Relaxed structures: Hf2Zr4C3N3

Films of Hf2Zr4C3N3 with (100) faces were cut to different thicknesses. Each has the bulk's composition, and bare surfaces. Indices refer to the conventional cell of the ordered crystal (C2/m). The in-plane lattice was held at the bulk's, and all atoms relaxed.

Hf2Zr4C3N3 (C2/m), relaxed in PBE (VASP):
{"group": "C2/m", "cell": {"a": 10.367, "b": 4.629, "c": 6.563, "beta": 108.39}, "sites": [["C", "2b", 0, 0.5, 0], ["C", "4i", 0.1688, 0, 0.8287], ["Hf", "4i", 0.1668, 0.5, 0.3294], ["N", "2d", 0, 0.5, 0.5], ["N", "4i", 0.1679, 0, 0.3405], ["Zr", "2a", 0, 0, 0], ["Zr", "2c", 0, 0, 0.5], ["Zr", "4i", 0.1663, 0.5, 0.835]]}

The (100) surface of Hf2Zr4C3N3 (C2/m), 4.9 Å film, relaxed in PBE (VASP):
12
Lattice="4.6289 0 0 0 6.5631 0 0 0 16.3093" pbc="T T F"
C 2.314 0.024 6.513
Zr 0 0.013 6.559
N 2.314 3.28 6.639
Hf 0 3.268 6.707
N 0 1.646 8.155
Zr 2.314 1.646 8.155
C 0 4.928 8.155
Zr 2.314 4.928 8.155
Hf 0 0.024 9.602
N 2.314 0.012 9.67
Zr 0 3.279 9.751
C 2.314 3.268 9.796

The (100) surface of Hf2Zr4C3N3 (C2/m), 9.8 Å film, relaxed in PBE (VASP):
24
Lattice="4.6289 0 0 0 6.5631 0 0 0 21.2247" pbc="T T F"
C 2.314 0.021 6.549
Zr 0 0.007 6.589
Hf 0 3.288 6.693
N 2.314 3.27 6.668
Zr 2.314 1.638 8.071
N 0 1.666 8.072
C 0 4.926 8.094
Zr 2.314 4.924 8.097
N 2.314 0.049 9.834
Zr 0 3.296 9.817
C 2.314 3.25 9.823
Hf 0 6.547 9.816
N 0 1.607 11.391
Hf 2.314 1.673 11.409
Zr 2.314 4.923 11.408
C 0 4.969 11.402
Zr 0 3.296 13.128
C 2.314 3.293 13.131
Zr 0 0.018 13.154
N 2.314 6.554 13.152
Hf 2.314 4.932 14.531
Zr 2.314 1.65 14.635
N 0 4.95 14.556
C 0 1.635 14.676

The (100) surface of Hf2Zr4C3N3 (C2/m), 14.7 Å film, relaxed in PBE (VASP):
36
Lattice="4.6289 0 0 0 6.5631 0 0 0 26.1402" pbc="T T F"
C 2.314 0.019 6.539
Zr 0 0.012 6.593
Hf 0 3.287 6.693
N 2.314 3.276 6.667
Zr 2.314 1.639 8.056
N 0 1.661 8.072
C 0 4.93 8.097
Zr 2.314 4.928 8.074
N 2.314 0.05 9.835
Zr 0 3.302 9.798
C 2.314 3.255 9.827
Hf 0 6.55 9.79
N 0 1.608 11.419
Hf 2.314 1.678 11.404
Zr 2.314 4.922 11.421
C 0 4.97 11.415
Zr 0 0.011 13.07
N 2.314 0.011 13.07
Zr 0 3.292 13.07
C 2.314 3.292 13.07
C 0 1.615 14.725
Zr 2.314 1.662 14.719
Hf 2.314 4.906 14.736
N 0 4.977 14.721
Hf 0 0.034 16.35
Zr 0 3.282 16.342
C 2.314 3.329 16.314
N 2.314 6.534 16.305
C 0 1.654 18.043
Zr 2.314 1.656 18.066
N 0 4.924 18.068
Zr 2.314 4.945 18.085
Hf 0 3.297 19.447
Zr 0 0.009 19.547
N 2.314 3.309 19.473
C 2.314 0.002 19.601
